Crystal record: ZrMnCoNi (F-43m)

This crystal was derived from TiMnCoNi (F-43m; itself made from Co2MnGa by substitution) by replacing Ti by Zr.

How was it computed?
Structure relaxed by LDA in the program Quantum ESPRESSO. Relaxed separately: the machine-learned potential MACE-MPA-0 and PBE (VASP).

Computing times, on virtual CPUs of a shared server
Method | k-points | One run
LDA (Quantum ESPRESSO) | 11×11×11 | 70 s on 4 CPUs
PBE (VASP) | 11×11×11 | not given
MACE-MPA-0 | n/a | under 1 s on 1 CPU
One run is the wall time to compute the 4-atom cell from scratch, at fixed geometry with those k-points, plus any analysis of its bands, orbitals and charges, which differs between methods.

The density of states is a broadened average over interpolated bands, and can be 20% or more from the value at the Fermi level itself. The formation energy's elemental references include antiferromagnetic fcc Mn. The Fermi velocity is from interpolated bands, which at times puts it 10 to 20% too low. Bulk ZrMnCoNi was computed with parallel spins. At its relaxed geometry under LDA, one antiparallel start ends about 35 meV per magnetic atom higher, and no other order was tried.

What does the calculation predict?
Formation energy (eV/atom): LDA gives −0.088, MACE-MPA-0 gives −0.208, PBE gives −0.204
Spin moment per atom (μB): LDA gives 1.04, PBE gives 1.21
Volume per atom (Å³): LDA gives 13.04, MACE-MPA-0 gives 14.35, PBE gives 14.30
Bulk modulus (GPa): MACE-MPA-0 gives 153
Density of states at E_F (states/eV per atom): LDA gives 0.94, PBE gives 0.97
Mean Fermi velocity (10⁵ m/s): LDA gives 3.0, PBE gives 3.2

It has no band gap in LDA.

What is known of its stability?
At 0 K, MACE-MPA-0 finds no imaginary vibration in a supercell of 32 atoms.

Where are the atoms?
Cubic, F-43m (No. 216), with a = 5.931 Å
Zr 4a (0, 0, 0)
Mn 4b (0, 0, 1/2)
Co 4c (1/4, 1/4, 1/4)
Ni 4d (1/4, 1/4, 3/4)